Orthorhombic Mn3B2O6 from first principles

The starting structure is Materials Project mp-19185.

Method
VASP relaxed the atoms and the lattice in PBE+U, with PBE PAW potentials (B, O, Mn_pv), a 520 eV cutoff, Gaussian smearing of 0.05 eV, U = 3.9 eV on Mn d and 5×4×3 k-points along the computed cell's own vectors. r2SCAN was run once at that geometry, with no U, from the same starting spins. The spins are collinear and spin–orbit coupling is left out, so no moment has an orbital part. An atom's moment is the part within a sphere round it, so the atoms' moments needn't add up to the cell's. In a test, such moments on V to Ni lay typically 0.2 to 0.4 μB from measured ordered moments. In a test, a search of spin orders like the one below ended with antiparallel spins for three in four known antiferromagnets, and with parallel ones for seven in eight ferromagnets.

Computing times, on virtual CPUs of a shared server
Method | k-points | Work | Runs | Total CPU time
PBE+U (VASP) | 5×4×3 | 1 cell of 22 atoms, relaxed | 6 | 72 min
r2SCAN (VASP) | 5×4×3 | 1 cell of 22 atoms, fixed geometry | 1 | 26 min
A total includes any relaxation, mostly from another method's geometry, and further runs for band edges, spin states, other properties or references, whose cells and meshes can differ.

The PBE+U formation energy is against the pure elements, each relaxed by the same method but with no U on Mn. It includes the fitted corrections of Wang et al. (2021) that the Materials Project uses: −0.687 eV for each O and −1.668 eV for each Mn. In a test on known compounds, such values lay typically 0.05 eV per atom from measured enthalpies, and over 0.18 in one case of ten. It doesn't show whether the crystal is stable against other compounds.

Structure
The crystal is orthorhombic (Pnnm). Its 22-atom cell in JSON:
{"lattice_angstrom": [[4.6924, 0.0, 0.0], [0.0, 5.7617, 0.0], [0.0, 0.0, 8.8129]], "species": ["B", "B", "B", "B", "O", "O", "O", "O", "O", "O", "O", "O", "O", "O", "O", "O", "Mn", "Mn", "Mn", "Mn", "Mn", "Mn"], "fractional": [[0.0391, 0.743, 0.0], [0.4609, 0.243, 0.5], [0.9609, 0.257, 0.0], [0.5391, 0.757, 0.5], [0.254, 0.8186, 0.5], [0.754, 0.6814, 0.0], [0.246, 0.3186, 0.0], [0.746, 0.1814, 0.5], [0.3108, 0.2882, 0.6346], [0.8108, 0.2118, 0.8654], [0.3108, 0.2882, 0.3654], [0.6892, 0.7118, 0.3654], [0.8108, 0.2118, 0.1346], [0.1892, 0.7882, 0.1346], [0.6892, 0.7118, 0.6346], [0.1892, 0.7882, 0.8654], [0.0, 0.5, 0.5], [0.5, 0.5, 0.1887], [0.0, 0.0, 0.6887], [0.5, 0.0, 0.0], [0.0, 0.0, 0.3113], [0.5, 0.5, 0.8113]]}

Spin moments in μB, in the same order of atoms:
PBE+U: −0.01 0.01 −0.01 0.01 0.05 −0.05 −0.05 0.05 0.02 −0.02 0.02 0.02 −0.02 −0.02 0.02 −0.02 4.62 −4.64 4.64 −4.62 4.64 −4.64
r2SCAN: −0.01 0.01 −0.01 0.01 0.08 −0.08 −0.08 0.08 0.03 −0.03 0.03 0.03 −0.03 −0.03 0.03 −0.03 4.54 −4.57 4.57 −4.54 4.57 −4.57

Results
Property | Method and value
Net spin moment of the 22-atom cell | PBE+U gives 0.00 μB, r2SCAN gives 0.00 μB
Formation energy | PBE+U gives −2.433 eV/atom
Volume | PBE+U gives 10.83 Å³ per atom

In PBE+U the state given has antiparallel spins that cancel, and a gap at the computed k-points. Its spins started with sizes of 5 μB on Mn. The crystal was first relaxed from a start with parallel spins, and two other patterns of signs were then tried at that geometry. The lower lay 18 meV per atom of Mn below the first state, so it was relaxed in its turn and is the one given. The first had parallel spins, with a net moment of 30.00 μB for this cell. An order that wasn't tried may lie lower. The relaxation kept the symmetry of the atoms and their starting spins. Any distortions of under 0.02 Å were then averaged out.

Experiment
The measured lattice constant a is 4.633 Å (Crystallography Open Database entry 1538545, 1965; one of 2 reports), while PBE+U gives 4.692 Å. The measured lattice constant b is 5.638 Å (Crystallography Open Database entry 1538545, 1965; one of 2 reports), while PBE+U gives 5.762 Å. The measured lattice constant c is 8.714 Å (Crystallography Open Database entry 1538545, 1965; one of 2 reports), while PBE+U gives 8.813 Å.